Relaxed structures: Cd2BiTaO6

Biaxial strain was applied to Cd2BiTaO6 in the (0001) plane. Positive strain is tensile. Indices refer to the conventional cell of the ordered crystal (R-3). The atoms and the rest of the lattice relaxed, so that the only stress is the imposed one.

Cd2BiTaO6 (R-3), -1% biaxial strain in the (0001) plane, relaxed in PBE (VASP):
{"group": "R-3", "cell": {"a": 5.762, "c": 14.677}, "sites": [["Bi", "3a", 0, 0, 0], ["Cd", "6c", 0, 0, 0.2742], ["O", "18f", 0.02, 0.729, 0.5811], ["Ta", "3b", 0, 0, 0.5]]}

Cd2BiTaO6 (R-3), -2% biaxial strain in the (0001) plane, relaxed in PBE (VASP):
{"group": "R-3", "cell": {"a": 5.704, "c": 14.839}, "sites": [["Bi", "3a", 0, 0, 0], ["Cd", "6c", 0, 0, 0.2745], ["O", "18f", 0.0213, 0.7287, 0.5806], ["Ta", "3b", 0, 0, 0.5]]}

Cd2BiTaO6 (R-3), -3% biaxial strain in the (0001) plane, relaxed in PBE (VASP):
{"group": "R-3", "cell": {"a": 5.646, "c": 15.017}, "sites": [["Bi", "3a", 0, 0, 0], ["Cd", "6c", 0, 0, 0.2741], ["O", "18f", 0.0231, 0.2946, 0.58], ["Ta", "3b", 0, 0, 0.5]]}

Cd2BiTaO6 (R-3), -3% biaxial strain in the (0001) plane, other dimensions held, relaxed in PBE (VASP):
{"group": "R-3", "cell": {"a": 5.646, "c": 14.525}, "sites": [["Bi", "3a", 0, 0, 0], ["Cd", "6c", 0, 0, 0.2726], ["O", "18f", 0.022, 0.2947, 0.5808], ["Ta", "3b", 0, 0, 0.5]]}
